Relaxed structures: LaBiO3

Films of LaBiO3 with (100) faces were cut to different thicknesses. Each has the bulk's composition, and bare surfaces. Indices refer to the conventional cell of the ordered crystal (Pnma). The in-plane lattice was held at the bulk's, and all atoms relaxed.

LaBiO3 (Pnma), relaxed in PBEsol (GPAW):
{"group": "Pnma", "cell": {"a": 6.477, "b": 8.67, "c": 5.99}, "sites": [["Bi", "4c", 0.027, 0.25, 0.488], ["La", "4a", 0, 0, 0], ["O", "4c", 0.0675, 0.75, 0.1715], ["O", "8d", 0.1724, 0.5753, 0.6538]]}

The (100) surface of LaBiO3 (Pnma), 6.5 Å film, relaxed in r2SCAN (VASP):
20
Lattice="8.7437 0 0 0 6.0039 0 0 0 18.4634" pbc="T T F"
O 4.953 3.958 6.736
O 8.163 3.958 6.736
O 6.558 0.984 7.173
Bi 2.186 2.954 7.344
La 4.487 5.932 7.68
La 8.628 5.932 7.68
Bi 6.558 3.064 7.772
O 2.186 4.978 7.809
O 0.747 2.132 8.704
O 3.624 2.132 8.704
O 5.119 5.134 9.759
O 7.996 5.134 9.759
Bi 2.186 0.062 10.691
O 6.558 1.976 10.654
La 0.116 2.93 10.783
La 4.256 2.93 10.783
Bi 6.558 5.956 11.12
O 2.186 3.986 11.29
O 0.581 0.956 11.728
O 3.791 0.956 11.728

The (100) surface of LaBiO3 (Pnma), 6.5 Å film, relaxed in PBEsol (GPAW):
20
Lattice="8.6698 0 0 0 5.9895 0 0 0 18.4634" pbc="T T F"
O 4.882 3.946 6.753
O 8.123 3.946 6.753
O 6.502 0.974 7.195
Bi 2.167 2.971 7.339
La 4.447 5.922 7.712
La 8.557 5.922 7.712
Bi 6.502 3.059 7.78
O 2.167 4.985 7.851
O 0.742 2.106 8.696
O 3.592 2.106 8.696
O 5.077 5.101 9.767
O 7.927 5.101 9.767
O 6.502 1.99 10.613
Bi 2.167 0.064 10.683
La 0.112 2.928 10.752
La 4.223 2.928 10.752
Bi 6.502 5.966 11.125
O 2.167 3.969 11.268
O 0.547 0.951 11.711
O 3.788 0.951 11.711

The (100) surface of LaBiO3 (Pnma), 9.7 Å film, relaxed in r2SCAN (VASP):
30
Lattice="8.7437 0 0 0 6.0039 0 0 0 21.6941" pbc="T T F"
O 4.94 3.924 6.725
O 8.176 3.924 6.725
O 6.558 0.962 7.132
Bi 2.186 2.915 7.436
La 4.482 5.918 7.626
La 8.634 5.918 7.626
Bi 6.558 3.031 7.752
O 2.186 4.959 7.915
O 0.737 2.05 8.747
O 3.634 2.05 8.747
O 5.036 5.129 9.739
O 8.079 5.129 9.739
O 6.558 1.955 10.523
Bi 2.186 0.088 10.612
La 0 3.002 10.847
La 4.372 3.002 10.847
Bi 6.558 5.916 11.082
O 2.186 4.049 11.171
O 0.664 0.875 11.955
O 3.707 0.875 11.955
O 5.109 3.953 12.947
O 8.006 3.953 12.947
O 6.558 1.045 13.779
Bi 2.186 2.973 13.942
La 0.11 0.086 14.068
La 4.262 0.086 14.068
Bi 6.558 3.089 14.258
O 2.186 5.042 14.562
O 0.568 2.08 14.969
O 3.804 2.08 14.969

The (100) surface of LaBiO3 (Pnma), 9.7 Å film, relaxed in PBEsol (GPAW):
30
Lattice="8.6698 0 0 0 5.9895 0 0 0 21.6941" pbc="T T F"
O 4.869 3.893 6.768
O 8.136 3.893 6.768
O 6.502 0.943 7.165
Bi 2.167 2.917 7.464
La 4.443 5.898 7.664
La 8.562 5.898 7.664
Bi 6.502 3.01 7.788
O 2.167 4.958 7.969
O 0.734 2.011 8.772
O 3.601 2.011 8.772
O 4.987 5.102 9.755
O 8.018 5.102 9.755
O 6.502 1.96 10.52
Bi 2.167 0.084 10.588
La 0 2.995 10.847
La 4.335 2.995 10.847
Bi 6.502 5.905 11.107
O 2.167 4.03 11.174
O 0.652 0.888 11.939
O 3.683 0.888 11.939
O 5.069 3.979 12.922
O 7.936 3.979 12.922
O 6.502 1.031 13.726
Bi 2.167 2.98 13.906
La 0.108 0.092 14.03
La 4.227 0.092 14.03
Bi 6.502 3.073 14.23
O 2.167 5.046 14.529
O 0.534 2.096 14.926
O 3.801 2.096 14.926

The (100) surface of LaBiO3 (Pnma), 12.9 Å film, relaxed in r2SCAN (VASP):
40
Lattice="8.7437 0 0 0 6.0039 0 0 0 24.9249" pbc="T T F"
O 4.934 3.941 6.698
O 8.182 3.941 6.698
O 6.558 0.974 7.12
Bi 2.186 2.931 7.394
La 4.473 5.933 7.619
La 8.643 5.933 7.619
Bi 6.558 3.048 7.713
O 2.186 4.965 7.892
O 0.745 2.07 8.717
O 3.627 2.07 8.717
O 5.026 5.153 9.73
O 8.089 5.153 9.73
O 6.558 1.963 10.489
Bi 2.186 0.098 10.686
La 4.374 3.007 10.799
La 8.741 3.007 10.799
Bi 6.558 5.941 11.069
O 2.186 4.037 11.261
O 0.666 0.939 11.971
O 3.706 0.939 11.971
O 5.037 3.941 12.953
O 8.078 3.941 12.953
O 6.558 1.035 13.663
Bi 2.186 2.939 13.856
La 0.002 0.005 14.126
La 4.369 0.005 14.126
Bi 6.558 3.1 14.239
O 2.186 4.965 14.436
O 0.655 2.151 15.194
O 3.717 2.151 15.194
O 5.117 5.072 16.208
O 7.999 5.072 16.208
O 6.558 1.963 17.033
Bi 2.186 0.046 17.212
La 0.101 2.931 17.306
La 4.271 2.931 17.306
Bi 6.558 5.933 17.531
O 2.186 3.976 17.805
O 0.562 0.939 18.227
O 3.81 0.939 18.227

The (100) surface of LaBiO3 (Pnma), 12.9 Å film, relaxed in PBEsol (GPAW):
40
Lattice="8.6698 0 0 0 5.9895 0 0 0 24.9249" pbc="T T F"
O 4.865 3.92 6.759
O 8.14 3.92 6.759
O 6.502 0.963 7.167
Bi 2.167 2.941 7.434
La 4.433 5.921 7.678
La 8.572 5.921 7.678
Bi 6.502 3.034 7.765
O 2.167 4.969 7.963
O 0.741 2.038 8.755
O 3.594 2.038 8.755
O 4.976 5.134 9.77
O 8.029 5.134 9.77
O 6.502 1.968 10.5
Bi 2.167 0.101 10.686
La 4.34 3.004 10.812
La 8.665 3.004 10.812
Bi 6.502 5.937 11.114
O 2.167 4.021 11.278
O 0.656 0.958 11.979
O 3.679 0.958 11.979
O 4.991 3.953 12.946
O 8.014 3.953 12.946
O 6.502 1.027 13.647
Bi 2.167 2.942 13.811
La 0.005 0.009 14.113
La 4.33 0.009 14.113
Bi 6.502 3.096 14.239
O 2.167 4.963 14.425
O 0.641 2.139 15.155
O 3.694 2.139 15.155
O 5.076 5.033 16.17
O 7.929 5.033 16.17
O 6.502 1.974 16.962
Bi 2.167 0.04 17.16
La 0.098 2.926 17.247
La 4.237 2.926 17.247
Bi 6.502 5.935 17.49
O 2.167 3.958 17.758
O 0.53 0.925 18.166
O 3.805 0.925 18.166
